Computed properties of NiCo2Si2 (P3m1)

NiCo2Si2 was built from NiCo2Ge2 (P3m1; itself made from Co3Ge2 by substitution) by replacing Ge by Si.

How was it computed?
We optimised the atoms and lattice with plane-wave LDA in VASP, keeping the symmetry. For comparison we relaxed it with the machine-learned potential MACE-MPA-0.

Computing times, on virtual CPUs of a shared server
Method | k-points | One run
LDA (VASP) | 11×11×8 | 70 s on 1 CPU
LAK (VASP) | 11×11×8 | 9 min on 1 CPU
MACE-MPA-0 | n/a | under 1 s on 1 CPU
One run is the wall time to compute the 5-atom cell from scratch, at fixed geometry with those k-points, plus any analysis of its bands, orbitals and charges, which differs between methods.

The density of states is a broadened average over interpolated bands, and can be 20% or more from the value at the Fermi level itself. The properties listed below are for a state with no moment on Co or Ni.

What does the calculation predict?
Property | LDA | MACE-MPA-0
Formation energy (eV/atom) | −0.507 | −0.392
Volume per atom (Å³) | 11.29 | 11.95
Bulk modulus (GPa) | n/a | 193
Density of states at E_F (states/eV per atom) | 0.72 | n/a

It has no band gap in LDA, and the states at the Fermi level are mainly Co d and Ni d.

What is known of its stability?
At 0 K, MACE-MPA-0 finds no imaginary vibration in a supercell of 40 atoms.

Where are the atoms?
The crystal is trigonal (P3m1). Its primitive cell in extended XYZ format, in Å:
5
Lattice="3.7233 0 0 -1.8617 3.2245 0 0 0 4.7033" pbc="T T T"
Co 0 0 1.181
Co 0 2.15 2.424
Ni 0 0 3.575
Si 0 2.15 0.043
Si 1.862 1.075 2.184